Relaxed structures: Al5P3As2

Films of Al5P3As2 with (11-20) faces were cut to different thicknesses. Each has the bulk's composition, and bare surfaces. Indices refer to the conventional cell of the ordered crystal (R3m). On the cubic axes of the simpler crystal in which P and As aren't told apart, (11-20) is of the type {110}. The in-plane lattice was held at the bulk's, and all atoms relaxed.

The (11-20) surface of Al5P3As2 (R3m), 3.9 Å film, relaxed in PBEsol (VASP):
20
Lattice="16.1938 0 0 -0.9524 6.7352 0 0 0 14.9637" pbc="T T F"
As 3.968 1.446 6.186
As 6.836 4.248 6.182
P 10.645 0.244 6.365
P 13.496 2.872 6.375
P 0.155 5.49 6.369
Al 6.033 2.201 7.239
Al 8.909 4.965 7.238
Al 12.699 0.873 7.259
Al 15.551 3.497 7.272
Al 2.2 6.156 7.267
Al 16.027 0.13 7.692
Al 9.386 1.597 7.726
Al 2.676 2.788 7.697
Al 12.223 4.241 7.704
Al 5.557 5.569 7.724
P 0.631 2.122 8.594
P 10.169 3.612 8.599
P 13.02 6.24 8.588
As 7.312 0.88 8.781
As 3.492 4.813 8.778

The (11-20) surface of Al5P3As2 (R3m), 5.9 Å film, relaxed in PBEsol (VASP):
30
Lattice="16.1938 0 0 -0.9524 6.7352 0 0 0 16.9273" pbc="T T F"
As 3.731 1.703 6.207
As 6.703 4.43 6.204
P 10.54 0.354 6.353
P 13.339 3.024 6.359
P -0.058 5.691 6.356
Al 6.033 2.184 6.835
Al 12.74 0.842 6.915
Al 15.542 3.51 6.917
Al 8.984 4.902 6.896
Al 2.156 6.189 6.857
As 7.315 0.879 8.464
Al 9.781 1.206 8.464
P 0.566 2.185 8.464
Al 2.95 2.459 8.464
P 10.179 3.583 8.464
Al 12.559 3.883 8.464
As 3.463 4.878 8.464
Al 5.933 5.18 8.464
P 12.995 6.252 8.464
Al -0.824 6.549 8.464
Al 12.74 0.842 10.012
Al 15.542 3.51 10.01
Al 8.984 4.902 10.031
Al 6.033 2.184 10.092
Al 2.156 6.189 10.07
P 10.54 0.354 10.574
P 13.339 3.024 10.568
P -0.058 5.691 10.571
As 3.731 1.703 10.721
As 6.703 4.43 10.724

The (11-20) surface of Al5P3As2 (R3m), 7.9 Å film, relaxed in PBEsol (VASP):
40
Lattice="16.1938 0 0 -0.9524 6.7352 0 0 0 18.891" pbc="T T F"
As 3.736 1.695 6.145
As 6.709 4.428 6.149
P 10.55 0.353 6.363
P 13.339 3.02 6.366
P -0.074 5.692 6.36
Al 5.982 2.246 6.929
Al 8.924 4.953 7.022
Al 2.105 6.247 6.958
Al 12.703 0.887 7.058
Al 15.495 3.554 7.053
Al 2.892 2.536 8.3
Al 5.84 5.268 8.291
Al 9.71 1.278 8.358
Al 12.494 3.948 8.362
Al -0.875 6.612 8.376
As 7.269 0.933 8.51
P 0.538 2.223 8.523
P 10.136 3.63 8.527
As 3.405 4.928 8.512
P 12.962 6.291 8.545
P 13.438 2.923 10.346
P 10.612 0.263 10.364
As 3.881 1.56 10.379
As 6.793 4.301 10.381
P 0.062 5.591 10.368
Al 12.971 0.58 10.529
Al -0.398 3.245 10.515
Al 9.234 4.645 10.533
Al 6.316 1.9 10.6
Al 2.416 5.904 10.591
Al 15.971 0.186 11.838
Al 12.227 4.254 11.833
Al 9.4 1.585 11.869
Al 2.582 2.88 11.933
Al 5.505 5.613 11.962
P 0.402 2.324 12.531
P 10.074 3.72 12.528
P 12.863 6.388 12.525
As 7.185 1.061 12.742
As 3.26 5.063 12.746
